Relaxed structures: ZrTi2NbN4

In ZrTi2NbN4, every Nb atom was replaced by Hf or Ta. Each began in the structure of ZrTi2NbN4, and the atoms and the lattice relaxed within its symmetry.

ZrTi2NbN4 (P4mm), relaxed in PBE (VASP):
{"group": "P4mm", "cell": {"a": 3.11, "c": 8.775}, "sites": [["N", "1a", 0, 0, 0.2415], ["N", "1a", 0, 0, 0.7576], ["N", "1b", 0.5, 0.5, 0.5063], ["N", "1b", 0.5, 0.5, 0.9949], ["Nb", "1b", 0.5, 0.5, 0.2392], ["Ti", "1a", 0, 0, 0.9961], ["Ti", "1b", 0.5, 0.5, 0.7613], ["Zr", "1a", 0, 0, 0.503]]}

ZrTi2NbN4 (P4mm), relaxed in revPBE (SIESTA):
{"group": "P4mm", "cell": {"a": 3.127, "c": 8.825}, "sites": [["N", "1a", 0, 0, 0.2417], ["N", "1a", 0, 0, 0.7575], ["N", "1b", 0.5, 0.5, 0.5065], ["N", "1b", 0.5, 0.5, 0.9946], ["Nb", "1b", 0.5, 0.5, 0.2388], ["Ti", "1a", 0, 0, 0.9962], ["Ti", "1b", 0.5, 0.5, 0.7615], ["Zr", "1a", 0, 0, 0.5031]]}

ZrTi2HfN4 (P4mm), relaxed in PBE (VASP):
{"group": "P4mm", "cell": {"a": 3.142, "c": 8.838}, "sites": [["Hf", "1b", 0.5, 0.5, 0.2387], ["N", "1a", 0, 0, 0.2439], ["N", "1a", 0, 0, 0.758], ["N", "1b", 0.5, 0.5, 0.5019], ["N", "1b", 0.5, 0.5, 0.9955], ["Ti", "1a", 0, 0, 0.9876], ["Ti", "1b", 0.5, 0.5, 0.7617], ["Zr", "1a", 0, 0, 0.5127]]}

ZrTi2HfN4 (P4mm), relaxed in r2SCAN (our DFT code):
{"group": "P4mm", "cell": {"a": 3.132, "c": 8.823}, "sites": [["Hf", "1b", 0.5, 0.5, 0.2381], ["N", "1a", 0, 0, 0.244], ["N", "1a", 0, 0, 0.758], ["N", "1b", 0.5, 0.5, 0.5018], ["N", "1b", 0.5, 0.5, 0.9955], ["Ti", "1a", 0, 0, 0.987], ["Ti", "1b", 0.5, 0.5, 0.7623], ["Zr", "1a", 0, 0, 0.5132]]}

ZrTi2HfN4 (P4mm), relaxed in revPBE (SIESTA):
{"group": "P4mm", "cell": {"a": 3.159, "c": 8.9}, "sites": [["Hf", "1b", 0.5, 0.5, 0.2382], ["N", "1a", 0, 0, 0.2441], ["N", "1a", 0, 0, 0.7578], ["N", "1b", 0.5, 0.5, 0.5021], ["N", "1b", 0.5, 0.5, 0.9954], ["Ti", "1a", 0, 0, 0.9868], ["Ti", "1b", 0.5, 0.5, 0.762], ["Zr", "1a", 0, 0, 0.5136]]}

ZrTi2TaN4 (P4mm), relaxed in PBE (VASP):
{"group": "P4mm", "cell": {"a": 3.11, "c": 8.779}, "sites": [["N", "1a", 0, 0, 0.242], ["N", "1a", 0, 0, 0.7576], ["N", "1b", 0.5, 0.5, 0.5033], ["N", "1b", 0.5, 0.5, 0.9969], ["Ta", "1b", 0.5, 0.5, 0.2391], ["Ti", "1a", 0, 0, 0.9935], ["Ti", "1b", 0.5, 0.5, 0.7618], ["Zr", "1a", 0, 0, 0.5059]]}

ZrTi2TaN4 (P4mm), relaxed in r2SCAN (our DFT code):
{"group": "P4mm", "cell": {"a": 3.098, "c": 8.748}, "sites": [["N", "1a", 0, 0, 0.2417], ["N", "1a", 0, 0, 0.7578], ["N", "1b", 0.5, 0.5, 0.503], ["N", "1b", 0.5, 0.5, 0.997], ["Ta", "1b", 0.5, 0.5, 0.2386], ["Ti", "1a", 0, 0, 0.9939], ["Ti", "1b", 0.5, 0.5, 0.7623], ["Zr", "1a", 0, 0, 0.5058]]}

ZrTi2TaN4 (P4mm), relaxed in revPBE (SIESTA):
{"group": "P4mm", "cell": {"a": 3.124, "c": 8.825}, "sites": [["N", "1a", 0, 0, 0.2421], ["N", "1a", 0, 0, 0.7576], ["N", "1b", 0.5, 0.5, 0.5028], ["N", "1b", 0.5, 0.5, 0.9972], ["Ta", "1b", 0.5, 0.5, 0.2385], ["Ti", "1a", 0, 0, 0.9934], ["Ti", "1b", 0.5, 0.5, 0.7622], ["Zr", "1a", 0, 0, 0.5062]]}

ZrTi2HfN4 (P4mm), held on the lattice of ZrTi2NbN4, relaxed in PBEsol (our DFT code):
{"group": "P4mm", "cell": {"a": 3.081, "c": 8.685}, "sites": [["Hf", "1b", 0.5, 0.5, 0.2407], ["N", "1a", 0, 0, 0.2426], ["N", "1a", 0, 0, 0.7585], ["N", "1b", 0.5, 0.5, 0.5045], ["N", "1b", 0.5, 0.5, 0.994], ["Ti", "1a", 0, 0, 0.9901], ["Ti", "1b", 0.5, 0.5, 0.7596], ["Zr", "1a", 0, 0, 0.51]]}

ZrTi2HfN4 (P4mm), held on the lattice of ZrTi2NbN4, relaxed in PBE (VASP):
{"group": "P4mm", "cell": {"a": 3.11, "c": 8.775}, "sites": [["Hf", "1b", 0.5, 0.5, 0.2396], ["N", "1a", 0, 0, 0.2437], ["N", "1a", 0, 0, 0.7581], ["N", "1b", 0.5, 0.5, 0.5024], ["N", "1b", 0.5, 0.5, 0.9952], ["Ti", "1a", 0, 0, 0.9886], ["Ti", "1b", 0.5, 0.5, 0.7608], ["Zr", "1a", 0, 0, 0.5117]]}

ZrTi2HfN4 (P4mm), held on the lattice of ZrTi2NbN4, relaxed in r2SCAN (our DFT code):
{"group": "P4mm", "cell": {"a": 3.102, "c": 8.75}, "sites": [["Hf", "1b", 0.5, 0.5, 0.2388], ["N", "1a", 0, 0, 0.2439], ["N", "1a", 0, 0, 0.7581], ["N", "1b", 0.5, 0.5, 0.5022], ["N", "1b", 0.5, 0.5, 0.9952], ["Ti", "1a", 0, 0, 0.988], ["Ti", "1b", 0.5, 0.5, 0.7615], ["Zr", "1a", 0, 0, 0.5123]]}

ZrTi2HfN4 (P4mm), held on the lattice of ZrTi2NbN4, relaxed in revPBE (SIESTA):
{"group": "P4mm", "cell": {"a": 3.127, "c": 8.826}, "sites": [["Hf", "1b", 0.5, 0.5, 0.2391], ["N", "1a", 0, 0, 0.2438], ["N", "1a", 0, 0, 0.758], ["N", "1b", 0.5, 0.5, 0.5026], ["N", "1b", 0.5, 0.5, 0.9951], ["Ti", "1a", 0, 0, 0.9879], ["Ti", "1b", 0.5, 0.5, 0.761], ["Zr", "1a", 0, 0, 0.5124]]}
